Magnetic moments of TaNb3Ni2C (Fd-3m)

The starting structure is that of Ta4Co2C (Fd-3m), with Co replaced by Ni, and the Ta on one of its sites replaced by Nb.

Method
VASP relaxed the atoms and the lattice in PBE, with PBE PAW potentials (C, Ni_pv, Nb_pv, Ta_pv), a 520 eV cutoff, Gaussian smearing of 0.1 eV and 4×4×4 k-points along the computed cell's own vectors. The spins are collinear and spin–orbit coupling is left out, so no moment has an orbital part. An atom's moment is the part within a sphere round it, so the atoms' moments needn't add up to the cell's.

Computing times, on virtual CPUs of a shared server
Method | k-points | Work | Runs | Total CPU time
PBE (VASP) | 4×4×4 | 1 cell of 28 atoms, relaxed | 4 | 3.6 h
A total includes any relaxation, mostly from another method's geometry, and further runs for band edges, spin states, other properties or references, whose cells and meshes can differ.

The PBE formation energy is against the pure elements, each relaxed by the same method, and has no fitted corrections. In a test on known compounds, such values lay typically 0.05 eV per atom from measured enthalpies, and over 0.18 in one case of ten. It doesn't show whether the crystal is stable against other compounds.

Structure
The crystal is cubic, Fd-3m (No. 227, origin choice 1), with a = 11.723 Å. These and the sites are of the conventional cell, and the computed one has 28 atoms.

Element | Site | Position | Spin moment in PBE (μB)
C | 16c | 0.1250, 0.1250, 0.1250 | 0.00
Ni | 32e | 0.0793, 0.0793, 0.4207 | 0.00
Nb | 48f | 0, 0, 0.1833 | 0.00
Ta | 16d | 0.1250, 0.1250, 0.6250 | 0.00

Results
Net spin moment of the 28-atom cell: PBE gives 0.00 μB
Formation energy: PBE gives −0.378 eV/atom
Volume: PBE gives 14.38 Å³ per atom

In PBE the state given has no atom with a moment of 0.1 μB or more, and no gap or one of under 0.1 eV. Its spins started with sizes of 1.5 μB on Ni. The crystal was first relaxed from a start with parallel spins, and two other patterns of signs were then tried at that geometry. Both ended with much the same moments as the first. An order that wasn't tried may lie lower. The relaxation kept the symmetry of the atoms and their starting spins. Any distortions of under 0.02 Å were then averaged out.